Relaxed structures: Ga2AlPAs2

One point defect at a time was put into Ga2AlPAs2: As vacancy (site 3 of 4); Ga interstitial. The perfect cell has 48 atoms. Its lattice was held, and the atoms relaxed.

A neutral As vacancy (site 3 of 4) in Ga2AlPAs2 (C2), 48-atom cell, spin-polarized, relaxed in r2SCAN:
47
Lattice="2.8033 -8.3906 5.6022 2.8033 8.3906 5.6022 -11.2061 0 -0.0036" pbc="T T T"
Al -9.8 -1.379 1.296
Al -4.161 -1.316 1.35
Ga -7.064 1.39 1.379
Ga -1.46 1.395 1.383
As -8.432 -2.802 2.776
As -2.834 -2.763 2.797
As -5.592 0.045 2.815
As -0.036 -0.041 2.769
P -8.405 2.734 2.802
P -2.797 2.752 2.808
Ga 1.42 1.351 4.134
Ga -1.389 4.128 4.121
Ga 1.348 -4.267 4.157
Ga -4.207 -4.227 4.178
Al -7.016 -1.36 4.227
Al -1.445 -1.382 4.255
Ga -4.174 1.469 4.318
Ga -7.042 3.775 4.499
P -8.397 0.048 5.543
As -8.414 5.586 5.532
As -8.391 -5.607 5.594
As -2.774 -5.613 5.592
As -5.596 -2.813 5.603
As -0.003 -2.821 5.608
As 0.025 2.778 5.583
As -2.763 5.593 5.553
P -2.805 -0.03 5.65
Ga -7.039 1.77 6.587
Al 1.454 -1.355 6.927
Al -4.173 -1.425 7.046
Ga -1.419 1.368 6.967
Ga 1.406 4.222 7.033
Ga -6.952 -4.237 7.052
Ga -1.384 -4.23 7.093
Ga -3.923 4.337 7.231
As -5.659 0.166 8.202
P 2.805 2.802 8.324
As 2.816 -2.773 8.378
As -0.004 -0.032 8.393
P -2.754 2.727 8.413
As -2.888 -2.97 8.565
Al 4.211 -1.292 9.735
Ga 1.468 1.403 9.741
Al -1.478 -1.412 9.818
Ga -4.195 1.374 9.755
P -2.812 0.02 11.167
P 2.819 0.034 11.154

A neutral As vacancy (site 3 of 4) in Ga2AlPAs2 (C2), 48-atom cell, spin-polarized, relaxed in PBEsol:
47
Lattice="2.7969 -8.3824 5.5902 2.7969 8.3824 5.5902 -11.1824 0 -0.0026" pbc="T T T"
Al -9.751 -1.4 1.322
Al -4.173 -1.298 1.385
Ga -7.036 1.392 1.382
Ga -1.465 1.403 1.406
As -8.344 -2.884 2.682
As -2.828 -2.757 2.798
As -0.031 -0.037 2.77
P -8.388 2.732 2.793
P -2.797 2.793 2.832
As -5.556 0.119 2.883
Ga -4.229 -4.227 4.138
Ga 1.369 -4.229 4.117
Ga 1.417 1.36 4.137
Ga -1.388 4.183 4.137
Al -7.004 -1.396 4.169
Al -1.455 -1.361 4.255
Ga -4.131 1.564 4.401
Ga -7.023 3.804 4.451
P -8.366 0.035 5.506
As -8.389 5.577 5.532
P 0.009 -8.342 5.565
As -2.773 -5.597 5.565
As 2.796 -5.593 5.593
As -5.585 -2.811 5.584
As -0.001 -2.81 5.591
As 0.014 2.782 5.577
As -2.779 5.582 5.591
P -2.806 0.001 5.67
Ga -7.015 1.726 6.609
Al 1.464 -1.347 6.905
Ga -4.11 3.985 6.889
Ga -6.935 -4.229 7.036
Al -4.179 -1.417 7.035
Ga -1.409 1.374 6.999
Ga 1.402 4.211 7.02
Ga -1.389 -4.215 7.069
As -5.651 0.173 8.207
P 2.812 2.803 8.304
As 2.825 -2.759 8.361
As 0.018 -0.036 8.384
P -2.772 2.728 8.381
As -2.884 -2.95 8.544
Al 4.2 -1.283 9.733
Ga 1.478 1.404 9.727
Al -1.454 -1.412 9.815
Ga -4.164 1.378 9.751
P -2.798 0.019 11.16

A neutral Ga interstitial in Ga2AlPAs2 (C2), 48-atom cell, relaxed in r2SCAN:
49
Lattice="2.8033 -8.3906 5.6022 2.8033 8.3906 5.6022 -11.2061 0 -0.0036" pbc="T T T"
P -8.473 0.057 0.042
Al -9.806 -1.371 1.371
Al -4.15 -1.343 1.354
Ga -7.084 1.383 1.423
Ga -1.447 1.409 1.396
As -8.404 -2.764 2.798
As -2.801 -2.773 2.8
As -5.589 0.012 2.788
As -0.012 0.012 2.811
P -8.404 2.782 2.798
P -2.801 2.776 2.8
Ga -4.258 -4.217 4.114
Ga 1.4 -4.233 4.144
Al -7.001 -1.371 4.225
Al -1.451 -1.343 4.245
Ga -4.154 1.409 4.204
Ga 1.483 1.383 4.177
Ga -7.056 4.157 4.175
Ga -1.288 4.058 4.279
As -2.892 -5.683 5.513
P 0.01 -8.352 5.597
As 2.801 -5.587 5.609
As -5.59 -2.808 5.587
As -0.008 -2.815 5.554
P -2.808 0.038 5.604
P -8.335 0.057 5.554
As -5.599 2.804 5.593
As -2.79 5.576 5.648
As 2.792 5.582 5.615
As 0.094 2.708 5.688
Ga -1.51 -4.332 6.923
Al -4.189 -1.343 6.939
Al 1.496 -1.302 6.876
Ga -6.948 -4.234 7.023
Ga -7.032 1.421 7
Ga -1.484 1.403 7.015
Ga -4.198 4.158 7.058
Ga 1.46 4.174 7.088
As -2.851 -2.773 8.405
Ga 0.003 -2.833 8.402
As 2.856 -2.773 8.399
As -5.6 0.014 8.4
As 0.003 0.035 8.402
P -2.825 2.777 8.394
P 2.83 2.777 8.41
Ga -4.168 1.421 9.8
Ga 1.489 1.403 9.788
Al -1.491 -1.302 9.928
Al 4.194 -1.343 9.865

A neutral Ga interstitial in Ga2AlPAs2 (C2), 48-atom cell, relaxed in PBEsol:
49
Lattice="2.7969 -8.3824 5.5902 2.7969 8.3824 5.5902 -11.1824 0 -0.0026" pbc="T T T"
P -8.469 0.07 0.049
Al -4.14 -1.342 1.342
Al -9.794 -1.37 1.365
Ga -7.074 1.381 1.424
Ga -1.448 1.417 1.398
As -8.386 -2.758 2.793
As -2.795 -2.771 2.794
As -5.572 0.015 2.78
As -0.018 0.015 2.808
P -8.386 2.784 2.793
P -2.795 2.792 2.794
Ga -4.254 -4.215 4.098
Ga 1.396 -4.228 4.136
Al -6.978 -1.37 4.22
Al -1.45 -1.342 4.246
Ga -4.142 1.417 4.191
Ga 1.484 1.381 4.164
Ga -7.038 4.155 4.161
Ga -1.276 4.042 4.28
As -2.898 -5.692 5.488
P -8.304 0.07 5.537
P 0.013 -8.335 5.589
As 2.794 -5.578 5.599
As -5.575 -2.814 5.579
As -0.011 -2.82 5.551
P -2.806 0.048 5.589
As -5.587 2.805 5.579
As -2.782 5.562 5.628
As 2.782 5.568 5.599
As 0.105 2.69 5.69
Al 1.5 -1.295 6.841
Ga -1.517 -4.34 6.898
Al -4.176 -1.341 6.92
Ga -6.937 -4.227 7.015
Ga -7.012 1.424 6.987
Ga -1.483 1.393 7.006
Ga -4.189 4.155 7.042
Ga 1.461 4.167 7.081
As -2.832 -2.77 8.386
Ga 0.002 -2.826 8.384
As 2.836 -2.77 8.382
As -5.589 0.012 8.383
As 0.002 0.019 8.384
P -2.823 2.772 8.374
P 2.826 2.772 8.395
Al 4.18 -1.341 9.849
Ga -4.166 1.424 9.779
Ga 1.486 1.393 9.763
Al -1.496 -1.295 9.928
